Cubic Ti3NbCo8Al4 from first principles

Ti3NbCo8Al4 was derived from TiCo2Al (Fm-3m) by replacing 25% of the Ti by Nb in an ordered pattern.

Method
PBEsol: plane-wave DFT (VASP), gave the structure
MACE-MPA-0: machine-learned potential, relaxed for itself

Computing times, on virtual CPUs of a shared Intel Xeon server
Method | k-points | One run
PBEsol (VASP) | 6×6×6 | not given
rSCAN (VASP) | 6×6×6 | not given
MACE-MPA-0 | n/a | under 1 s on 1 CPU
PBEsol+DMFT (w2dynamics) | 8×8×8 | 15 min on 16 CPUs
One run is the wall time to compute the 16-atom cell from scratch, at fixed geometry with those k-points, plus any analysis of its bands, orbitals and charges, which differs between methods. DMFT's k-points and times are for primitive cells, which can have fewer atoms, and one run covers its bands and all the iterations of its loop.

The orbital moments come from the runs for the magnetic anisotropy, which add spin-orbit coupling to each method's collinear density on a finer k-mesh than the one listed (in the first method, 8×8×8), with the spins along a cube axis. The element is Co. Such a moment is a mean over its atoms, is positive along an atom's spin, and counts only what lies near the atom, in a way that differs between programs. In tests, PBEsol's were about right for Ni, but 25 to 40% below the measured ones for Fe and Co. The spins were started parallel, and another order may lie lower.

Properties
Property | PBEsol | MACE-MPA-0
Formation energy (eV/atom) | −0.593 | −0.572
Spin moment per atom (μB) | 0.30 | n/a
Volume per atom (Å³) | 12.16 | 12.56
Orbital moment of the most magnetic element (μB) | 0.017 | n/a

It has no band gap in PBEsol, and the states at the Fermi level are mainly Co d. Dynamical mean-field theory (PBEsol+DMFT in w2dynamics; U = 7.3 eV and J = 0.88 eV on Co d; U = 3 eV and J = 0.48 eV on Nb d; U = 3.7 eV and J = 0.57 eV on Ti d) describes the paramagnet at 600 K. Such results depend on U and J. The paramagnet is a Fermi liquid. It has a mass enhancement of 1.7 and no large unscreened d moment.

Stability
At 0 K, MACE-MPA-0 finds no imaginary vibration at the zone centre.

Structure
The crystal is cubic (Pm-3m). Its primitive cell in POSCAR format:
Ti3NbCo8Al4
1.0
0 0 5.7949
5.7949 0 0
0 5.7949 0
Al Nb Ti Co
4 1 3 8
Direct
0.5 0.5 0.5
0.5 0 0
0 0.5 0
0 0 0.5
0 0 0
0 0.5 0.5
0.5 0 0.5
0.5 0.5 0
0.2513 0.2513 0.2513
0.2513 0.7487 0.7487
0.7487 0.2513 0.7487
0.7487 0.7487 0.2513
0.7487 0.7487 0.7487
0.7487 0.2513 0.2513
0.2513 0.7487 0.2513
0.2513 0.2513 0.7487